Relaxed structures: Pb2SSe

In Pb2SSe, every Pb atom was replaced by Ge, Cd, Sn or Hg. Each began in the structure of Pb2SSe, and the atoms and the lattice relaxed within its symmetry.

Pb2SSe (Amm2), unstable to distortion according to a learned potential, relaxed in rVV10:
{"group": "Amm2", "cell": {"a": 4.44, "b": 4.266, "c": 12.011}, "sites": [["Pb", "2a", 0, 0, 0.1323], ["Pb", "2b", 0.5, 0, 0.8735], ["S", "2a", 0, 0, 0.3605], ["Se", "2b", 0.5, 0, 0.6336]]}

Ge2SSe (Amm2), unstable to distortion according to a learned potential, relaxed in rVV10:
{"group": "Amm2", "cell": {"a": 4.045, "b": 4.017, "c": 11.294}, "sites": [["Ge", "2a", 0, 0, 0.1432], ["Ge", "2b", 0.5, 0, 0.8634], ["S", "2a", 0, 0, 0.3561], ["Se", "2b", 0.5, 0, 0.6374]]}

Cd2SSe (Amm2), unstable to distortion according to a learned potential, relaxed in rVV10:
{"group": "Amm2", "cell": {"a": 3.943, "b": 3.876, "c": 12.696}, "sites": [["Cd", "2a", 0, 0, 0.1586], ["Cd", "2b", 0.5, 0, 0.8499], ["S", "2a", 0, 0, 0.3673], ["Se", "2b", 0.5, 0, 0.6242]]}

Sn2SSe (Amm2), unstable to distortion according to a learned potential, relaxed in rVV10:
{"group": "Amm2", "cell": {"a": 4.265, "b": 4.245, "c": 11.849}, "sites": [["S", "2a", 0, 0, 0.3524], ["Se", "2b", 0.5, 0, 0.6418], ["Sn", "2a", 0, 0, 0.1309], ["Sn", "2b", 0.5, 0, 0.875]]}

Hg2SSe (Amm2), unstable to distortion according to a learned potential, relaxed in rVV10:
{"group": "Amm2", "cell": {"a": 3.892, "b": 3.796, "c": 13.453}, "sites": [["Hg", "2a", 0, 0, 0.1585], ["Hg", "2b", 0.5, 0, 0.889], ["S", "2a", 0, 0, 0.3557], ["Se", "2b", 0.5, 0, 0.5968]]}

Hg2SSe (Amm2), held on the lattice of Pb2SSe, relaxed in rVV10:
{"group": "Amm2", "cell": {"a": 4.439, "b": 4.266, "c": 12.017}, "sites": [["Hg", "2a", 0, 0, 0.1535], ["Hg", "2b", 0.5, 0, 0.8522], ["S", "2a", 0, 0, 0.3695], ["Se", "2b", 0.5, 0, 0.6247]]}
